Relaxed structures: Y3Sc2AlN6

Films of Y3Sc2AlN6 with (010) faces were cut to different thicknesses. Each has the bulk's composition, and bare surfaces. Indices refer to the conventional cell of the ordered crystal (C2/m). On the hexagonal axes of the simpler crystal in which Al and Sc aren't told apart, (010) is of the type {11-20}. The in-plane lattice was held at the bulk's, and all atoms relaxed.

Y3Sc2AlN6 (C2/m), relaxed in r2SCAN+rVV10:
{"group": "C2/m", "cell": {"a": 5.687, "b": 9.845, "c": 5.666, "beta": 109.58}, "sites": [["Al", "2a", 0, 0, 0], ["N", "4i", 0.2496, 0, 0.7689], ["N", "8j", 0.2397, 0.1631, 0.23], ["Sc", "4g", 0, 0.3333, 0], ["Y", "2d", 0, 0.5, 0.5], ["Y", "4h", 0, 0.1663, 0.5]]}

The (010) surface of Y3Sc2AlN6 (C2/m), 4.9 Å film, relaxed in r2SCAN:
12
Lattice="5.6761 0.0012 0 -1.9107 5.3674 0 0 0 16.2698" pbc="T T F"
Y 1.883 2.684 6.483
N 4 1.361 6.648
N -0.235 4.008 6.648
Sc 0 0 6.69
Y 2.838 0.001 8.135
N 0.938 1.409 8.135
Al -0.955 2.684 8.135
N 2.827 3.96 8.135
Sc 0 0 9.58
N 4 1.361 9.621
N -0.235 4.008 9.621
Y 1.883 2.684 9.787

The (010) surface of Y3Sc2AlN6 (C2/m), 4.9 Å film, relaxed in PBEsol:
12
Lattice="5.6396 -0.0001 0 -1.8997 5.3363 0 0 0 16.2698" pbc="T T F"
Y 1.87 2.668 6.492
N 3.964 1.359 6.649
N -0.224 3.978 6.649
Sc 0 0 6.689
Y 2.82 0 8.135
N 0.929 1.39 8.135
Al -0.95 2.668 8.135
N 2.811 3.946 8.135
Sc 0 0 9.581
N 3.964 1.359 9.62
N -0.224 3.978 9.62
Y 1.87 2.668 9.777

The (010) surface of Y3Sc2AlN6 (C2/m), 4.9 Å film, relaxed in r2SCAN+rVV10:
12
Lattice="5.6683 0.0023 0 -1.9071 5.3576 0 0 0 16.2698" pbc="T T F"
Y 1.881 2.68 6.481
N 3.992 1.36 6.65
N -0.231 4 6.65
Sc 0 0 6.69
Y 2.834 0.001 8.135
N 0.934 1.406 8.135
Al -0.954 2.679 8.135
N 2.827 3.954 8.135
Sc 0 0 9.58
N 3.992 1.36 9.62
N -0.231 4 9.62
Y 1.881 2.68 9.789

The (010) surface of Y3Sc2AlN6 (C2/m), 9.8 Å film, relaxed in r2SCAN:
24
Lattice="5.6761 0.0012 0 -1.9107 5.3674 0 0 0 21.1731" pbc="T T F"
Y 1.883 2.684 6.344
N 3.91 1.342 6.545
N -0.145 4.027 6.545
Sc 0 0 6.669
Al -0.955 2.684 7.577
N 0.879 1.42 7.881
N 2.886 3.949 7.881
Y 2.838 0.001 8.042
Y 1.883 2.684 9.709
N 3.845 1.298 9.862
N -0.08 4.07 9.862
Sc 0 0 9.956
Sc -0.955 2.684 11.217
N 0.875 1.387 11.311
N 2.89 3.982 11.311
Y 2.838 0.001 11.464
Y 1.883 2.684 13.131
N 3.842 1.265 13.292
N -0.076 4.104 13.292
Al 0 0 13.597
Sc -0.955 2.684 14.504
N 0.81 1.343 14.628
N 2.955 4.025 14.628
Y 2.838 0.001 14.829

The (010) surface of Y3Sc2AlN6 (C2/m), 9.8 Å film, relaxed in PBEsol:
24
Lattice="5.6396 -0.0001 0 -1.8997 5.3363 0 0 0 21.1731" pbc="T T F"
Y 1.87 2.668 6.404
N 3.89 1.338 6.602
N -0.151 3.999 6.602
Sc 0 0 6.702
Al -0.95 2.668 7.709
N 0.88 1.398 7.938
N 2.86 3.938 7.938
Y 2.82 0 8.066
Y 1.87 2.668 9.729
Sc 0 0 9.932
N 3.827 1.308 9.856
N -0.087 4.028 9.856
Sc -0.95 2.668 11.241
N 0.863 1.36 11.317
N 2.877 3.977 11.317
Y 2.82 0 11.444
Y 1.87 2.668 13.107
N 3.81 1.27 13.235
N -0.07 4.066 13.235
Al 0 0 13.465
Sc -0.95 2.668 14.471
N 0.799 1.33 14.571
N 2.941 4.006 14.571
Y 2.82 0 14.769

The (010) surface of Y3Sc2AlN6 (C2/m), 9.8 Å film, relaxed in r2SCAN+rVV10:
24
Lattice="5.6683 0.0023 0 -1.9071 5.3576 0 0 0 21.1731" pbc="T T F"
Y 1.881 2.68 6.361
N 3.907 1.344 6.566
N -0.146 4.016 6.566
Sc 0 0 6.68
Al -0.954 2.679 7.622
N 0.877 1.414 7.903
N 2.885 3.946 7.903
Y 2.834 0.001 8.052
Y 1.881 2.68 9.715
Sc 0 0 9.945
N 3.843 1.304 9.857
N -0.082 4.056 9.857
Sc -0.954 2.679 11.228
N 0.872 1.378 11.316
N 2.889 3.982 11.316
Y 2.834 0.001 11.458
Y 1.881 2.68 13.121
N 3.838 1.267 13.27
N -0.077 4.093 13.27
Al 0 0 13.551
Sc -0.954 2.679 14.493
N 0.808 1.338 14.607
N 2.954 4.022 14.607
Y 2.834 0.001 14.812

The (010) surface of Y3Sc2AlN6 (C2/m), 14.7 Å film, relaxed in r2SCAN:
36
Lattice="5.6761 0.0012 0 -1.9107 5.3674 0 0 0 26.0765" pbc="T T F"
Y 1.883 2.684 6.373
N 3.937 1.359 6.574
N -0.171 4.01 6.574
Sc 0 0 6.682
Al -0.955 2.684 7.723
N 0.891 1.408 7.937
N 2.875 3.961 7.937
Y 2.838 0.001 8.025
Y 1.883 2.684 9.705
N 3.857 1.337 9.779
N -0.092 4.031 9.779
Sc 0 0 9.873
Y 2.838 0.001 11.394
N 0.849 1.3 11.397
Sc -0.955 2.684 11.361
N 2.917 4.069 11.397
Al 0 0 13.038
N 3.906 1.341 13.038
Y 1.883 2.684 13.038
N -0.141 4.028 13.038
Y 2.838 0.001 14.682
N 0.849 1.3 14.679
Sc -0.955 2.684 14.716
N 2.917 4.069 14.679
Sc 0 0 16.204
N 3.857 1.337 16.297
N -0.092 4.031 16.297
Y 1.883 2.684 16.371
Y 2.838 0.001 18.051
N 0.891 1.408 18.14
N 2.875 3.961 18.14
Al -0.955 2.684 18.354
Sc 0 0 19.394
N 3.937 1.359 19.502
N -0.171 4.01 19.502
Y 1.883 2.684 19.703

The (010) surface of Y3Sc2AlN6 (C2/m), 14.7 Å film, relaxed in PBEsol:
36
Lattice="5.6396 -0.0001 0 -1.8997 5.3363 0 0 0 26.0765" pbc="T T F"
Y 1.87 2.668 6.44
N 3.917 1.35 6.635
N -0.177 3.987 6.635
Sc 0 0 6.724
Al -0.95 2.668 7.849
N 0.89 1.39 7.997
N 2.85 3.946 7.997
Y 2.82 0 8.063
Y 1.87 2.668 9.74
N 3.842 1.342 9.796
N -0.102 3.994 9.796
Sc 0 0 9.878
Y 2.82 0 11.402
N 0.844 1.291 11.407
Sc -0.95 2.668 11.377
N 2.896 4.046 11.407
Al 0 0 13.038
N 3.871 1.338 13.038
Y 1.87 2.668 13.038
N -0.131 3.998 13.038
Y 2.82 0 14.675
N 0.844 1.291 14.67
Sc -0.95 2.668 14.7
N 2.896 4.046 14.67
Sc 0 0 16.198
N 3.842 1.342 16.281
Y 1.87 2.668 16.337
N -0.102 3.994 16.281
Y 2.82 0 18.013
N 0.89 1.39 18.08
N 2.85 3.946 18.08
Al -0.95 2.668 18.227
Sc 0 0 19.352
N 3.917 1.35 19.441
N -0.177 3.987 19.441
Y 1.87 2.668 19.637

The (010) surface of Y3Sc2AlN6 (C2/m), 14.7 Å film, relaxed in r2SCAN+rVV10:
36
Lattice="5.6683 0.0023 0 -1.9071 5.3576 0 0 0 26.0765" pbc="T T F"
Y 1.881 2.68 6.393
N 3.933 1.359 6.597
N -0.171 4.001 6.597
Sc 0 0 6.696
Al -0.954 2.679 7.769
Y 2.834 0.001 8.04
N 0.888 1.403 7.961
N 2.873 3.957 7.961
Y 1.881 2.68 9.718
N 3.856 1.342 9.783
N -0.094 4.018 9.783
Sc 0 0 9.872
Y 2.834 0.001 11.397
N 0.848 1.296 11.403
Sc -0.954 2.679 11.367
N 2.913 4.064 11.403
Al 0 0 13.038
N 3.9 1.34 13.038
Y 1.881 2.68 13.038
N -0.139 4.02 13.038
Y 2.834 0.001 14.679
N 0.848 1.296 14.673
Sc -0.954 2.679 14.71
N 2.913 4.064 14.673
Sc 0 0 16.204
N 3.856 1.342 16.293
N -0.094 4.018 16.293
Y 1.881 2.68 16.359
Y 2.834 0.001 18.037
N 0.888 1.403 18.116
N 2.873 3.957 18.116
Al -0.954 2.679 18.308
Sc 0 0 19.38
N 3.933 1.359 19.48
N -0.171 4.001 19.48
Y 1.881 2.68 19.683
